Relaxed structures: Al2PSb

In Al2PSb, every P atom was replaced by N or As. Each began in the structure of Al2PSb, and the atoms and the lattice relaxed within its symmetry.

Al2PSb (P4/mmm), unstable to distortion according to a learned potential, relaxed in WC (SIESTA):
{"group": "P4/mmm", "cell": {"a": 3.856, "c": 5.424}, "sites": [["Al", "1a", 0, 0, 0], ["Al", "1d", 0.5, 0.5, 0.5], ["P", "1c", 0.5, 0.5, 0], ["Sb", "1b", 0, 0, 0.5]]}

Al2AsSb (P4/mmm), unstable to distortion according to a learned potential, relaxed in r2SCAN (VASP):
{"group": "P4/mmm", "cell": {"a": 3.91, "c": 5.504}, "sites": [["Al", "1a", 0, 0, 0], ["Al", "1d", 0.5, 0.5, 0.5], ["As", "1c", 0.5, 0.5, 0], ["Sb", "1b", 0, 0, 0.5]]}

Al2AsSb (P4/mmm), unstable to distortion according to a learned potential, relaxed in PBEsol (VASP):
{"group": "P4/mmm", "cell": {"a": 3.893, "c": 5.491}, "sites": [["Al", "1a", 0, 0, 0], ["Al", "1d", 0.5, 0.5, 0.5], ["As", "1c", 0.5, 0.5, 0], ["Sb", "1b", 0, 0, 0.5]]}

Al2AsSb (P4/mmm), unstable to distortion according to a learned potential, relaxed in WC (SIESTA):
{"group": "P4/mmm", "cell": {"a": 3.922, "c": 5.531}, "sites": [["Al", "1a", 0, 0, 0], ["Al", "1d", 0.5, 0.5, 0.5], ["As", "1c", 0.5, 0.5, 0], ["Sb", "1b", 0, 0, 0.5]]}

Al2AsSb (P4/mmm), held on the lattice of Al2PSb, relaxed in PBEsol (VASP):
{"group": "P4/mmm", "cell": {"a": 3.832, "c": 5.392}, "sites": [["Al", "1a", 0, 0, 0], ["Al", "1d", 0.5, 0.5, 0.5], ["As", "1c", 0.5, 0.5, 0], ["Sb", "1b", 0, 0, 0.5]]}

Al2AsSb (P4/mmm), held on the lattice of Al2PSb, relaxed in WC (SIESTA):
{"group": "P4/mmm", "cell": {"a": 3.856, "c": 5.424}, "sites": [["Al", "1a", 0, 0, 0], ["Al", "1d", 0.5, 0.5, 0.5], ["As", "1c", 0.5, 0.5, 0], ["Sb", "1b", 0, 0, 0.5]]}
